RuAg2O5 (I4mm)

RuAg2O5 was modelled from RuCu2O5 (Cm) by replacing Cu by Ag.

Method
VASP relaxed the cell in r2SCAN+D3(BJ), with PBE PAW potentials (O, Ru_pv, Ag), a 520 eV cutoff, Gaussian smearing of 0.1 eV. A copy was also relaxed with rev-vdW-DF2 (VASP).

Computing times, on virtual CPUs of a shared Intel Xeon server
Method | k-points | One run
r2SCAN+D3(BJ) (VASP) | 9×9×9 | not given
r2SCAN+D3(BJ) (GPAW) | 9×9×9 | 17 min on 8 CPUs
rev-vdW-DF2 (VASP) | 9×9×9 | not given
r2SCAN-L (VASP) | 9×9×9 | not given
HSE06+D3(BJ) (VASP) | 5×5×5 | not given
One run is the wall time to compute the 8-atom cell from scratch, at fixed geometry with those k-points, plus any analysis of its bands, orbitals and charges, which differs between methods.

The cell's proportions changed by 54% as it relaxed.

Structure
The crystal is tetragonal (I4mm). Its primitive cell in POSCAR format:
RuAg2O5
1.0
0.0003 -6.0056 0.0031
-6.0056 -0.0003 0.0031
3.001 3.0012 -3.243
O Ag Ru
5 2 1
Direct
0.9059 0.9059 0.9973
0.0607 0.0607 0.7186
0.4942 0.4942 0.9973
0.4942 0.9059 0.9973
0.9059 0.4942 0.9973
0.6861 0.1861 0.9693
0.1861 0.6861 0.9693
0.8044 0.8044 0.2059

Ag has 4 O at 2.16 Å; Ru has 5 O at 1.66 to 1.87 Å.

Properties
Method | Formation energy (eV/atom) | Volume per atom (Å³)
r2SCAN+D3(BJ) | −0.472 | 14.61
rev-vdW-DF2 | −0.521 | 15.06

It has no band gap in r2SCAN+D3(BJ). Local-orbital vdW-DF2 in the program SIESTA disagrees on the volume per atom, giving 16.74 Å³.